Crystal record: V2Ni6Si3Ge (P3m1)

This crystal was built from Co2Ni6Si3Ge (P3m1; itself made from Ni2Si by substitution) by replacing Co by V.

The geometry is from PBEsol (VASP, 500 eV cutoff) under symmetry constraints. Values from the machine-learned potential MACE-MPA-0 follow a separate relaxation.

Computing times, on virtual CPUs of a shared server
Method | k-points | One run
PBEsol (VASP) | 10×10×4 | 2.8 min on 12 CPUs
MACE-MPA-0 | n/a | under 1 s on 1 CPU
One run is the wall time to compute the 12-atom cell from scratch, at fixed geometry with those k-points, plus any analysis of its bands, orbitals and charges, which differs between methods.

The density of states is a broadened average over interpolated bands, and can be 20% or more from the value at the Fermi level itself. The spins were started parallel, and another order may lie lower.

The crystal is trigonal, P3m1 (No. 156), with a = 3.956 Å, c = 10.174 Å. Its sites are Si 1a (0, 0, 0.1439), 1c (2/3, 1/3, 0.3840), 1c (2/3, 1/3, 0.8468); V 1b (1/3, 2/3, 0.2472), 1a (0, 0, 0.9121); Ni 1c (2/3, 1/3, 0.0936), 1a (0, 0, 0.3754), 1b (1/3, 2/3, 0.9983), 1c (2/3, 1/3, 0.6150), 1b (1/3, 2/3, 0.7511), 1b (1/3, 2/3, 0.4940); Ge 1a (0, 0, 0.6386).

Property | Method and value
Formation energy (eV/atom) | PBEsol gives −0.409, MACE-MPA-0 gives −0.378
Spin moment per atom (μB) | PBEsol gives 0.10
Volume per atom (Å³) | PBEsol gives 11.49, MACE-MPA-0 gives 11.75
Bulk modulus (GPa) | MACE-MPA-0 gives 173
Density of states within 0.4 eV of E_F (states/eV per atom) | PBEsol gives 0.76

It has no band gap in PBEsol, and the states at the Fermi level are mainly Ni d and V d.

At 0 K, MACE-MPA-0 finds it unstable, with imaginary vibration in a supercell of 48 atoms (down to 41i cm⁻¹).